Relaxed structures: YTe

In YTe, every Y atom was replaced by Sc, La or Lu. Each began in the structure of YTe, and the atoms and the lattice relaxed within its symmetry.

ScTe (P63/mmc), relaxed in PBE (VASP):
{"group": "P6_3/mmc", "cell": {"a": 4.122, "c": 6.998}, "sites": [["Sc", "2a", 0, 0, 0], ["Te", "2c", "1/3", "2/3", 0.25]]}

LaTe (P63/mmc), relaxed in PBE (VASP):
{"group": "P6_3/mmc", "cell": {"a": 4.455, "c": 8.101}, "sites": [["La", "2a", 0, 0, 0], ["Te", "2c", "1/3", "2/3", 0.25]]}

LuTe (P63/mmc), relaxed in PBE (VASP) (doubtful):
{"group": "P6_3/mmc", "cell": {"a": 4.071, "c": 7.718}, "sites": [["Lu", "2a", 0, 0, 0], ["Te", "2c", "1/3", "2/3", 0.25]]}

LaTe (P63/mmc), held on the lattice of YTe, relaxed in PBE (VASP):
{"group": "P6_3/mmc", "cell": {"a": 4.242, "c": 7.617}, "sites": [["La", "2a", 0, 0, 0], ["Te", "2c", "1/3", "2/3", 0.25]]}
